Relaxed structures: Ge5Si3

One point defect at a time was put into Ge5Si3: Ge vacancy (site 8 of 10); O interstitial. The perfect cell has 48 atoms. Its lattice was held, and the atoms relaxed.

Ge5Si3 (P3m1), relaxed in PBEsol (GPAW):
{"group": "P3m1", "cell": {"a": 3.943, "c": 25.872}, "sites": [["Ge", "1a", 0, 0, 0.0482], ["Ge", "1a", 0, 0, 0.2959], ["Ge", "1a", 0, 0, 0.5442], ["Ge", "1a", 0, 0, 0.7958], ["Ge", "1a", 0, 0, 0.9531], ["Ge", "1b", "1/3", "2/3", 0.3291], ["Ge", "1b", "1/3", "2/3", 0.829], ["Ge", "1c", "2/3", "1/3", 0.1726], ["Ge", "1c", "2/3", "1/3", 0.5772], ["Ge", "1c", "2/3", "1/3", 0.6728], ["Si", "1a", 0, 0, 0.2034], ["Si", "1a", 0, 0, 0.4513], ["Si", "1a", 0, 0, 0.7033], ["Si", "1b", "1/3", "2/3", 0.4228], ["Si", "1b", "1/3", "2/3", 0.9225], ["Si", "1c", "2/3", "1/3", 0.0788]]}

A neutral O interstitial in Ge5Si3 (P3m1), 48-atom cell, relaxed in PBEsol (GPAW):
49
Lattice="0 6.829 0 -5.9141 -3.4145 0 0 0 25.8724" pbc="T T T"
Ge -3.943 -0.085 1.235
Ge -1.962 3.322 1.262
Ge -0.01 6.736 1.262
Si -5.906 -1.225 2.044
Si -3.943 2.19 2.036
Si -1.979 5.604 2.044
Ge -5.911 -1.19 4.463
Ge -3.943 2.224 4.458
Ge -1.975 5.639 4.463
Si -3.943 -0.047 5.255
Si -1.971 3.365 5.252
Si 0 6.779 5.252
Ge -3.943 -0.02 7.642
Ge -1.971 3.393 7.642
Ge 0 6.808 7.642
Ge -5.913 1.12 8.497
Ge -1.973 1.12 8.497
Ge -3.943 4.536 8.497
Si -3.943 -2.256 10.917
Si -5.911 1.157 10.915
Si -1.974 1.157 10.915
Si -0.003 0.023 11.642
Si -1.969 3.438 11.642
Si -3.943 0.022 11.66
Ge -5.913 -3.393 14.036
Ge -1.973 3.436 14.036
Ge -3.943 0 14.067
Ge -1.959 -1.12 14.907
Ge -3.943 2.295 14.879
Ge -0.013 2.295 14.907
Ge -3.943 2.828 17.278
Ge -1.922 -0.971 17.365
Ge -0.049 2.443 17.365
Si -0.066 0.242 18.191
Si -1.905 3.657 18.191
Si -3.943 -0.189 18.366
O -3.943 1.446 18.461
Ge -5.898 3.264 20.571
Ge -1.988 3.264 20.571
Ge -3.943 -0.292 20.73
Ge -1.971 0.967 21.422
Ge -0.001 4.381 21.422
Ge -3.943 4.302 21.565
Si -1.966 1.029 23.851
Si -0.005 4.444 23.851
Si -3.943 4.406 23.95
Ge -3.943 -0.109 24.645
Ge -1.952 3.292 24.684
Ge -0.02 6.707 24.684
